Relaxed structures: Si7Ge3Sn4

One point defect at a time was put into Si7Ge3Sn4: Si vacancy (site 7 of 7); Sn-on-Ge antisite (next to 4 Sn); Ge vacancy (next to 3 Si and 1 Sn). The perfect cell has 28 atoms. Its lattice was held, and the atoms relaxed.

A neutral Sn-on-Ge antisite (next to 4 Sn) in Si7Ge3Sn4 (P1), 28-atom cell, relaxed in r2SCAN:
28
Lattice="1.1351 -4.0841 -5.6302 -1.135 -4.0835 5.6298 -14.7965 2.042 -0.0657" pbc="T T T"
Si -0.742 -4.079 -4.602
Si -12.014 -2.04 -3.919
Sn -3.176 -4.077 -3.752
Sn -8.096 -2.042 -3.096
Si -14.109 -2.042 -2.781
Sn -3.386 -6.134 -1.989
Ge -10.505 -2.041 -2.022
Sn -3.574 -2.047 -1.964
Si -14.328 -4.085 -1.472
Si -14.379 0.002 -1.476
Sn -6.082 -6.121 -1.436
Ge -6.122 -2.037 -1.374
Si -10.758 -4.089 -0.706
Si -10.78 0.007 -0.709
Si -1.56 -6.126 -0.205
Si -1.645 -2.041 -0.232
Sn -6.545 -4.01 0.208
Sn -6.55 -0.064 0.21
Si -12.848 -4.083 0.403
Si -12.881 0.001 0.397
Ge -9.046 -4.095 0.946
Ge -9.061 0.01 0.945
Si -1.89 -4.088 1.022
Si -13.184 -2.042 1.698
Sn -4.316 -4.105 1.875
Sn -9.356 -2.043 2.46
Si -15.267 -2.041 2.843
Ge -11.704 -2.04 3.599

A neutral Sn-on-Ge antisite (next to 4 Sn) in Si7Ge3Sn4 (P1), 28-atom cell, relaxed in PBEsol:
28
Lattice="1.1279 -4.0663 -5.6053 -1.1308 -4.0648 5.6035 -14.7771 2.0275 -0.0762" pbc="T T T"
Si -0.719 -4.064 -4.581
Si -12.011 -2.036 -3.924
Sn -3.159 -4.058 -3.759
Sn -8.103 -2.036 -3.082
Si -14.086 -2.039 -2.767
Sn -3.371 -6.107 -1.96
Ge -10.514 -2.036 -2.025
Sn -3.552 -2.038 -1.935
Sn -6.073 -6.098 -1.456
Si -14.296 -4.072 -1.486
Si -14.348 -0.004 -1.489
Ge -6.105 -2.031 -1.392
Si -10.769 -4.073 -0.717
Si -10.79 0.002 -0.719
Si -1.53 -6.099 -0.194
Si -1.614 -2.033 -0.224
Sn -6.547 -3.994 0.216
Sn -6.55 -0.069 0.22
Si -12.845 -4.07 0.399
Si -12.878 -0.003 0.392
Ge -9.052 -4.08 0.926
Ge -9.066 0.008 0.924
Si -1.865 -4.069 1.017
Si -13.182 -2.037 1.666
Sn -4.298 -4.087 1.842
Sn -9.367 -2.037 2.449
Si -15.244 -2.037 2.831
Ge -11.718 -2.034 3.573
